Relaxed structures: MoP

One point defect at a time was put into MoP: Mo vacancy; P-on-Mo antisite. The perfect cell has 36 atoms. Its lattice was held, and the atoms relaxed.

A neutral P-on-Mo antisite in MoP (P3m1), 36-atom cell, relaxed in PBE (VASP):
36
Lattice="4.8635 -2.808 6.3859 0 -5.6159 -6.3859 4.8635 2.808 -6.3859" pbc="T T T"
Mo 4.828 -2.819 -9.547
P 6.468 -3.773 -7.964
P 3.221 -3.747 -7.987
P 4.822 -0.922 -7.964
P 0.701 -5.202 -6.372
Mo 4.847 -2.808 -6.381
Mo 8.037 -2.775 -6.383
Mo 6.471 -0.062 -6.383
P 6.464 -3.759 -4.791
P 3.235 -3.739 -4.777
P 4.832 -0.933 -4.791
Mo 3.198 -5.622 -3.205
Mo 6.455 -5.62 -3.178
Mo 1.586 -2.83 -3.205
Mo 4.846 -2.809 -3.189
Mo 8.052 -2.793 -3.169
Mo 3.216 -0.009 -3.178
Mo 6.463 -0.041 -3.169
P 4.785 -6.557 -1.613
P 3.225 -3.745 -1.621
P 6.453 -3.741 -1.583
P 1.57 -0.988 -1.613
P 4.842 -0.951 -1.583
P 8.13 -0.913 -1.556
Mo 6.462 -5.623 0.007
Mo 4.836 -2.815 0.013
Mo 8.078 -2.815 0.016
Mo 3.217 -0.003 0.007
Mo 6.457 -0.007 0.016
P 4.775 -6.565 1.616
P 3.209 -3.754 1.616
P 6.462 -3.75 1.612
P 1.558 -0.992 1.616
P 4.839 -0.939 1.612
P 8.123 -0.917 1.611
Mo 4.818 -2.825 3.186
